Relaxed structures: Nb4N3

In Nb4N3, every Nb atom was replaced by V or Ta. Each began in the structure of Nb4N3, and the atoms and the lattice relaxed within its symmetry.

Nb4N3 (I4/mmm), relaxed in SG4 (VASP):
{"group": "I4/mmm", "cell": {"a": 4.355, "c": 8.571}, "sites": [["N", "2a", 0, 0, 0], ["N", "4d", 0, 0.5, 0.25], ["Nb", "4c", 0, 0.5, 0], ["Nb", "4e", 0, 0, 0.2528]]}

Nb4N3 (I4/mmm), relaxed in optB88-vdW (VASP):
{"group": "I4/mmm", "cell": {"a": 4.432, "c": 8.708}, "sites": [["N", "2a", 0, 0, 0], ["N", "4d", 0, 0.5, 0.25], ["Nb", "4c", 0, 0.5, 0], ["Nb", "4e", 0, 0, 0.2577]]}

Nb4N3 (I4/mmm), relaxed in r2SCAN+D3(BJ)-ATM+SOC (our DFT code):
{"group": "I4/mmm", "cell": {"a": 4.386, "c": 8.596}, "sites": [["N", "2a", 0, 0, 0], ["N", "4d", 0, 0.5, 0.25], ["Nb", "4c", 0, 0.5, 0], ["Nb", "4e", 0, 0, 0.2592]]}

V4N3 (I4/mmm), relaxed in optB88-vdW (VASP):
{"group": "I4/mmm", "cell": {"a": 4.084, "c": 8.03}, "sites": [["N", "2a", 0, 0, 0], ["N", "4d", 0, 0.5, 0.25], ["V", "4c", 0, 0.5, 0], ["V", "4e", 0, 0, 0.2506]]}

V4N3 (I4/mmm), relaxed in r2SCAN+D3(BJ)-ATM+SOC (our DFT code):
{"group": "I4/mmm", "cell": {"a": 4.051, "c": 7.933}, "sites": [["N", "2a", 0, 0, 0], ["N", "4d", 0, 0.5, 0.25], ["V", "4c", 0, 0.5, 0], ["V", "4e", 0, 0, 0.2558]]}

V4N3 (I4/mmm), relaxed in HSE06 (our DFT code):
{"group": "I4/mmm", "cell": {"a": 4.03, "c": 7.864}, "sites": [["N", "2a", 0, 0, 0], ["N", "4d", 0, 0.5, 0.25], ["V", "4c", 0, 0.5, 0], ["V", "4e", 0, 0, 0.2691]]}

Ta4N3 (I4/mmm), relaxed in SG4 (VASP):
{"group": "I4/mmm", "cell": {"a": 4.359, "c": 8.546}, "sites": [["N", "2a", 0, 0, 0], ["N", "4d", 0, 0.5, 0.25], ["Ta", "4c", 0, 0.5, 0], ["Ta", "4e", 0, 0, 0.2604]]}

Ta4N3 (I4/mmm), relaxed in optB88-vdW (VASP):
{"group": "I4/mmm", "cell": {"a": 4.403, "c": 8.633}, "sites": [["N", "2a", 0, 0, 0], ["N", "4d", 0, 0.5, 0.25], ["Ta", "4c", 0, 0.5, 0], ["Ta", "4e", 0, 0, 0.266]]}

Ta4N3 (I4/mmm), relaxed in r2SCAN+D3(BJ)-ATM+SOC (our DFT code):
{"group": "I4/mmm", "cell": {"a": 4.371, "c": 8.561}, "sites": [["N", "2a", 0, 0, 0], ["N", "4d", 0, 0.5, 0.25], ["Ta", "4c", 0, 0.5, 0], ["Ta", "4e", 0, 0, 0.2684]]}

Ta4N3 (I4/mmm), relaxed in HSE06 (our DFT code):
{"group": "I4/mmm", "cell": {"a": 4.369, "c": 8.547}, "sites": [["N", "2a", 0, 0, 0], ["N", "4d", 0, 0.5, 0.25], ["Ta", "4c", 0, 0.5, 0], ["Ta", "4e", 0, 0, 0.2671]]}

V4N3 (I4/mmm), held on the lattice of Nb4N3, relaxed in optB88-vdW (VASP):
{"group": "I4/mmm", "cell": {"a": 4.432, "c": 8.708}, "sites": [["N", "2a", 0, 0, 0], ["N", "4d", 0, 0.5, 0.25], ["V", "4c", 0, 0.5, 0], ["V", "4e", 0, 0, 0.2247]]}

V4N3 (I4/mmm), held on the lattice of Nb4N3, relaxed in r2SCAN+D3(BJ)-ATM+SOC (our DFT code):
{"group": "I4/mmm", "cell": {"a": 4.386, "c": 8.596}, "sites": [["N", "2a", 0, 0, 0], ["N", "4d", 0, 0.5, 0.25], ["V", "4c", 0, 0.5, 0], ["V", "4e", 0, 0, 0.226]]}

V4N3 (I4/mmm), held on the lattice of Nb4N3, relaxed in HSE06 (our DFT code):
{"group": "I4/mmm", "cell": {"a": 4.368, "c": 8.558}, "sites": [["N", "2a", 0, 0, 0], ["N", "4d", 0, 0.5, 0.25], ["V", "4c", 0, 0.5, 0], ["V", "4e", 0, 0, 0.2224]]}
